YLuCl6 (Fm-3m)

YLuCl6 was built from ScF3 (Pm-3m) by replacing Sc by Lu, then replacing 50% of the Lu by Y in an ordered pattern, then replacing F by Cl.

How was it computed?
We optimised the atoms and lattice with plane-wave r2SCAN in VASP, keeping the symmetry. We then ran the hybrid HSE06@PBE (GPAW) on the result. For comparison we relaxed it with PBEsol (GPAW) and the machine-learned potential PET-MAD-S 1.6.

Computing times, on virtual CPUs of a shared Intel Xeon server
Method | k-points | One run
r2SCAN (VASP) | 5×5×5 | not given
r2SCAN (GPAW) | 5×5×5 | 4.7 min on 6 CPUs
PBEsol (GPAW) | 5×5×5 | 2.6 min on 2 CPUs
HSE06@PBE (GPAW) | 3×3×3 | 2 min on 4 CPUs
PET-MAD-S 1.6 | n/a | under 1 s on 1 CPU
One run is the wall time to compute the 8-atom cell from scratch, at fixed geometry with those k-points, plus any analysis of its bands, orbitals and charges, which differs between methods.

A machine-learned potential finds that this structure, once disturbed, distorts and gains at least 38 meV per atom.

What does the calculation predict?
Method | Band gap (eV) | Formation energy (eV/atom) | Volume per atom (Å³) | Bulk modulus (GPa)
r2SCAN | 4.64 | −2.510 | 35.36 | n/a
HSE06@PBE | 5.66 | n/a | n/a | n/a
PBEsol | 3.99 | −2.258 | 34.41 | n/a
PET-MAD-S 1.6 | n/a | −2.545 | 35.66 | 38

In r2SCAN the gap is direct in this ordered cell; the valence edge is mainly Cl p; the conduction edge is mainly Y d and Lu d. mBJ in the program VASP has no result, as it failed a test of convergence.

What is known of its stability?
At 0 K, PET-MAD-S 1.6 finds it unstable, with imaginary vibration at the zone centre (down to 46i cm⁻¹).

Where are the atoms?
The crystal is cubic (Fm-3m). Its primitive cell in extended XYZ format, in Å:
8
Lattice="0 7.3683 0 5.2102 3.6841 3.6841 5.2102 3.6841 -3.6841" pbc="T T T"
Cl 5.21 5.544 1.825
Cl 5.21 9.193 -1.825
Cl 5.21 5.544 -1.825
Cl 5.21 9.193 1.825
Cl 2.63 7.368 0
Cl 7.791 7.368 0
Y 0 0 0
Lu 5.21 7.368 0

Y has 6 Cl at 2.63 Å; Lu has 6 Cl at 2.58 Å.